Relaxed structures: Nb2AsP

In Nb2AsP, one Nb atom in 16 (site 3 of 5) was replaced by Ti, Zr or W. All runs used one cell of 32 atoms, in which the atoms and the lattice relaxed.

Nb2AsP (C2), relaxed in r2SCAN+D3(BJ)-ATM:
{"group": "C2", "cell": {"a": 10.714, "b": 11.557, "c": 4.795, "beta": 116.53}, "sites": [["As", "2a", 0, 0.833, 0], ["As", "2b", 0, 0.3342, 0.5], ["As", "4c", 0.1233, 0.0824, 0.8747], ["Nb", "2a", 0, 0.253, 0], ["Nb", "2b", 0, 0.7475, 0.5], ["Nb", "4c", 0.1236, 0.5018, 0.8798], ["Nb", "4c", 0.1317, 0.9983, 0.386], ["Nb", "4c", 0.2487, 0.7497, 0.2554], ["P", "4c", 0.1246, 0.5827, 0.3772], ["P", "4c", 0.2499, 0.8317, 0.7545]]}

Ti substituting for Nb (site 3 of 5) in Nb2AsP (C2), 1 in 16, relaxed in r2SCAN:
32
Lattice="3.2192 -5.8117 4.3026 3.217 5.8096 4.3014 -4.2895 -0.0001 8.603" pbc="T T T"
Nb 0.588 -0.02 1.662
P 1.065 -1.957 3.25
Nb 1.104 2.899 3.194
As -0.554 0.962 3.763
Nb 3.211 -2.874 4.306
Nb 1.64 0.014 4.814
P 3.746 0.956 5.916
Nb -1.564 -0.02 5.961
As 2.145 -1.927 6.456
Nb 2.148 2.866 6.452
P 0.543 0.959 6.976
P -1.088 -1.961 7.549
Nb -1.037 2.896 7.497
Nb 2.656 0.025 8.087
As -2.699 0.965 8.062
Nb 1.067 -2.874 8.617
As 1.07 3.868 8.598
Nb -0.511 0.018 9.112
As 4.846 0.957 9.145
P 3.23 -1.957 9.661
Nb 3.19 2.898 9.703
P 1.602 0.956 10.229
Nb -0.003 2.865 10.748
As 0.006 -1.889 10.769
Nb 3.703 -0.024 11.244
P -1.594 0.953 11.289
Ti 0.508 0.026 12.395
As -1.065 3.864 12.904
As 2.685 0.946 13.432
P 1.086 -1.939 13.959
Nb 1.056 2.902 14.011
Nb 1.563 -0.025 15.549

Ti substituting for Nb (site 3 of 5) in Nb2AsP (C2), 1 in 16, relaxed in PBEsol:
32
Lattice="3.2035 -5.7154 4.293 3.202 5.7131 4.2911 -4.2488 -0.0008 8.5679" pbc="T T T"
Nb 0.588 -0.019 1.658
P 1.061 -1.929 3.245
Nb 1.101 2.857 3.182
As -0.547 0.941 3.749
Nb 3.197 -2.82 4.297
Nb 1.633 0.018 4.798
Nb -1.545 -0.019 5.939
P 3.729 0.934 5.899
As 2.139 -1.897 6.437
Nb 2.144 2.825 6.433
P 0.553 0.938 6.952
P -1.073 -1.933 7.526
Nb -1.022 2.853 7.468
As -2.672 0.943 8.031
Nb 2.651 0.027 8.067
Nb 1.071 -2.82 8.59
As 1.075 3.801 8.57
Nb -0.496 0.02 9.077
As 4.83 0.935 9.12
P 3.224 -1.93 9.629
Nb -2.131 -2.853 9.677
Nb 3.182 2.855 9.675
P 1.6 0.933 10.203
As 0.022 -1.856 10.736
Nb 0.011 2.824 10.71
Nb 3.696 -0.023 11.21
P -1.561 0.93 11.249
Ti 0.524 0.029 12.357
As -1.039 3.796 12.858
As 2.686 0.923 13.389
P 1.1 -1.909 13.906
Nb 1.576 -0.024 15.499

Ti substituting for Nb (site 3 of 5) in Nb2AsP (C2), 1 in 16, relaxed in r2SCAN+D3(BJ)-ATM:
32
Lattice="3.2111 -5.7806 4.2966 3.2086 5.7782 4.2951 -4.2688 -0.0001 8.5834" pbc="T T T"
Nb 0.587 -0.02 1.659
P 1.064 -1.947 3.245
Nb 1.102 2.885 3.188
As -0.55 0.956 3.756
Nb 3.203 -2.857 4.3
Nb 1.637 0.013 4.805
Nb -1.555 -0.021 5.948
P 3.737 0.949 5.906
As 2.142 -1.917 6.445
Nb 2.145 2.852 6.441
P 0.547 0.953 6.963
P -1.08 -1.951 7.535
Nb -1.029 2.883 7.481
As -2.685 0.959 8.045
Nb 2.653 0.024 8.074
Nb 1.069 -2.857 8.601
As 1.071 3.847 8.582
Nb -0.504 0.017 9.093
As 4.836 0.95 9.13
P 3.226 -1.948 9.644
Nb -2.146 -2.89 9.69
Nb 3.185 2.884 9.686
P 1.602 0.949 10.212
As 0.013 -1.877 10.749
Nb 0.004 2.851 10.727
Nb 3.698 -0.025 11.224
P -1.579 0.946 11.267
Ti 0.516 0.025 12.373
As -1.052 3.843 12.878
As 2.685 0.939 13.408
P 1.092 -1.928 13.931
Nb 1.569 -0.026 15.52

Zr substituting for Nb (site 3 of 5) in Nb2AsP (C2), 1 in 16, relaxed in r2SCAN:
32
Lattice="3.2308 -5.8368 4.3204 3.2292 5.8365 4.3212 -4.2975 0.0012 8.6347" pbc="T T T"
Nb 0.573 -0.023 1.661
Nb 1.095 2.914 3.218
P 1.074 -1.956 3.26
As -0.554 0.963 3.775
Nb 3.218 -2.899 4.318
As 3.23 3.877 4.321
Nb 1.642 0.023 4.835
Nb -1.545 -0.023 5.994
P 3.741 0.984 5.997
As 2.163 -1.927 6.469
Nb 2.149 2.894 6.489
P 0.552 0.968 7.01
Nb -1.032 2.901 7.532
P -1.082 -1.973 7.577
Nb 2.669 0.026 8.12
As -2.699 0.961 8.096
Nb 1.09 -2.886 8.633
As 1.073 3.899 8.637
Nb -0.505 0.012 9.146
As 4.86 0.965 9.182
P 3.238 -1.96 9.709
Nb 3.213 2.927 9.733
P 1.63 0.988 10.222
As 0.003 -1.952 10.773
Nb 0.005 2.886 10.794
Nb 3.719 -0.015 11.289
P -1.643 0.977 11.301
Zr 0.521 0.024 12.439
As 2.755 0.969 13.525
P 1.105 -1.986 14.048
Nb 1.06 2.917 14.062
Nb 1.577 -0.027 15.62

Zr substituting for Nb (site 3 of 5) in Nb2AsP (C2), 1 in 16, relaxed in PBEsol:
32
Lattice="3.2141 -5.7436 4.3123 3.2132 5.7417 4.3105 -4.2522 -0.001 8.5983" pbc="T T T"
Nb 0.571 -0.024 1.658
Nb 1.091 2.873 3.207
P 1.071 -1.928 3.255
As -0.547 0.941 3.762
Nb 3.204 -2.848 4.308
As 3.213 3.809 4.31
Nb 1.637 0.027 4.818
Nb -0.008 -2.857 5.394
Nb -1.522 -0.025 5.972
P 3.724 0.963 5.982
As 2.158 -1.898 6.45
Nb 2.144 2.853 6.47
P 0.564 0.945 6.987
Nb -1.016 2.857 7.504
P -1.063 -1.948 7.554
Nb 2.665 0.024 8.1
As -2.67 0.935 8.064
Nb 1.096 -2.834 8.605
As 1.077 3.834 8.608
Nb -0.486 0.012 9.113
As 4.842 0.942 9.157
P 3.231 -1.934 9.68
P 1.629 0.966 10.194
As 0.023 -1.923 10.74
Nb 0.021 2.844 10.754
Nb 3.711 -0.014 11.255
P -1.606 0.953 11.256
Zr 0.539 0.026 12.401
As 2.759 0.945 13.486
P 1.119 -1.962 13.994
Nb 1.076 2.874 14.018
Nb 1.591 -0.031 15.567

Zr substituting for Nb (site 3 of 5) in Nb2AsP (C2), 1 in 16, relaxed in r2SCAN+D3(BJ)-ATM:
32
Lattice="3.2234 -5.8071 4.3134 3.2202 5.8054 4.3136 -4.2786 0.0013 8.6142" pbc="T T T"
Nb 0.571 -0.024 1.658
Nb 1.093 2.9 3.212
P 1.073 -1.947 3.255
As -0.551 0.957 3.767
Nb 3.211 -2.884 4.31
As 3.221 3.855 4.313
Nb 1.638 0.023 4.825
Nb -1.537 -0.024 5.981
P 3.731 0.978 5.986
As 2.16 -1.918 6.456
Nb 2.145 2.879 6.476
P 0.555 0.961 6.996
Nb -1.026 2.887 7.516
P -1.074 -1.964 7.562
Nb 2.665 0.025 8.105
As -2.687 0.953 8.078
Nb 1.092 -2.87 8.615
As 1.073 3.878 8.619
Nb -0.498 0.012 9.127
As 4.85 0.957 9.165
P 3.234 -1.951 9.691
Nb 3.208 2.913 9.714
P 1.629 0.982 10.202
As 0.01 -1.942 10.751
Nb 0.01 2.872 10.771
Nb 3.713 -0.016 11.267
P -1.63 0.97 11.276
Zr 0.526 0.024 12.415
As 2.754 0.961 13.499
P 1.11 -1.978 14.018
Nb 1.064 2.903 14.033
Nb 1.58 -0.028 15.587

W substituting for Nb (site 3 of 5) in Nb2AsP (C2), 1 in 16, relaxed in r2SCAN:
32
Lattice="3.2192 -5.7806 4.293 3.221 5.7811 4.2922 -4.2963 -0.0012 8.5874" pbc="T T T"
Nb 0.597 -0.019 1.664
P 1.054 -1.954 3.24
Nb 1.107 2.891 3.192
As -0.552 0.955 3.757
As 3.22 3.863 4.291
Nb 1.633 0.013 4.81
Nb -1.574 -0.02 5.946
P 3.76 0.944 5.879
As 2.14 -1.924 6.447
Nb 2.151 2.852 6.429
P 0.546 0.953 6.964
P -1.087 -1.937 7.532
Nb -1.055 2.898 7.489
As -2.703 0.956 8.048
Nb 2.657 0.012 8.072
Nb 1.064 -2.85 8.592
As 1.081 3.839 8.584
Nb -0.514 0.028 9.107
As 4.846 0.953 9.125
P 3.235 -1.951 9.635
Nb 3.189 2.877 9.693
P 1.584 0.941 10.238
As -0.001 -1.905 10.748
Nb 0 2.861 10.734
Nb 3.712 -0.025 11.223
P -1.571 0.948 11.279
W 0.507 0.018 12.366
Nb -1.071 -2.843 12.883
As 2.672 0.951 13.4
P 1.077 -1.93 13.915
Nb 1.043 2.888 13.974
Nb 1.557 -0.011 15.506

W substituting for Nb (site 3 of 5) in Nb2AsP (C2), 1 in 16, relaxed in PBEsol:
32
Lattice="3.2005 -5.7039 4.2681 3.202 5.705 4.2685 -4.2701 -0.0003 8.5379" pbc="T T T"
Nb 0.593 -0.014 1.654
P 1.046 -1.933 3.225
Nb 1.101 2.855 3.173
As -0.551 0.94 3.735
As 3.201 3.809 4.267
Nb 1.623 0.017 4.78
Nb -1.563 -0.015 5.912
P 3.733 0.929 5.852
As 2.128 -1.9 6.41
Nb 2.139 2.82 6.393
P 0.543 0.938 6.923
P -1.082 -1.915 7.492
Nb 2.642 0.02 8.027
As -2.688 0.941 8.001
Nb 1.059 -2.809 8.543
As 1.075 3.786 8.535
Nb -0.511 0.032 9.052
As 4.821 0.937 9.073
P 3.219 -1.929 9.577
Nb 3.171 2.843 9.64
P 1.576 0.927 10.176
As -0.002 -1.883 10.683
Nb 0.002 2.828 10.674
Nb 3.69 -0.022 11.158
P -1.564 0.934 11.211
Nb 2.153 -2.841 11.713
W 0.505 0.024 12.297
Nb -1.065 -2.8 12.809
As 2.664 0.937 13.325
P 1.075 -1.91 13.836
Nb 1.037 2.854 13.895
Nb 1.549 -0.007 15.417

W substituting for Nb (site 3 of 5) in Nb2AsP (C2), 1 in 16, relaxed in r2SCAN+D3(BJ)-ATM:
32
Lattice="3.2097 -5.7549 4.2807 3.2117 5.7555 4.28 -4.2836 -0.0013 8.5627" pbc="T T T"
Nb 0.595 -0.018 1.659
P 1.05 -1.946 3.231
Nb 1.105 2.878 3.182
As -0.551 0.951 3.745
As 3.211 3.845 4.279
Nb 1.628 0.014 4.796
Nb -1.569 -0.02 5.928
P 3.748 0.939 5.864
As 2.134 -1.916 6.428
Nb 2.145 2.84 6.41
P 0.544 0.948 6.944
P -1.085 -1.929 7.511
Nb -1.052 2.886 7.467
Nb 2.649 0.013 8.049
As -2.695 0.952 8.025
Nb 1.061 -2.837 8.567
As 1.078 3.822 8.559
Nb -0.513 0.029 9.081
As 4.833 0.948 9.099
P 3.227 -1.943 9.607
Nb 3.18 2.864 9.666
P 1.58 0.936 10.209
As -0.001 -1.897 10.716
Nb 0 2.849 10.703
Nb 3.702 -0.024 11.191
P -1.566 0.943 11.246
W 0.506 0.019 12.33
Nb -1.069 -2.83 12.846
As 2.665 0.947 13.362
P 1.075 -1.922 13.876
Nb 1.04 2.876 13.935
Nb 1.553 -0.01 15.462
